Relaxed structures: BaSrTi2O6

In BaSrTi2O6, every Sr atom was replaced by Ca or Pb. Each began in the structure of BaSrTi2O6, and the atoms and the lattice relaxed within its symmetry.

BaCaTi2O6 (Fm-3m), unstable to distortion according to a learned potential, relaxed in LDA (VASP):
{"group": "Fm-3m", "cell": {"a": 7.773}, "sites": [["Ba", "4b", 0, 0, 0.5], ["Ca", "4a", 0, 0, 0], ["O", "24d", 0, 0.25, 0.25], ["Ti", "8c", 0.25, 0.25, 0.25]]}

BaPbTi2O6 (Fm-3m), unstable to distortion according to a learned potential, relaxed in LDA (VASP):
{"group": "Fm-3m", "cell": {"a": 7.843}, "sites": [["Ba", "4b", 0, 0, 0.5], ["O", "24d", 0, 0.25, 0.25], ["Pb", "4a", 0, 0, 0], ["Ti", "8c", 0.25, 0.25, 0.25]]}

BaCaTi2O6 (Fm-3m), held on the lattice of BaSrTi2O6, relaxed in LDA (VASP):
{"group": "Fm-3m", "cell": {"a": 7.818}, "sites": [["Ba", "4b", 0, 0, 0.5], ["Ca", "4a", 0, 0, 0], ["O", "24d", 0, 0.25, 0.25], ["Ti", "8c", 0.25, 0.25, 0.25]]}
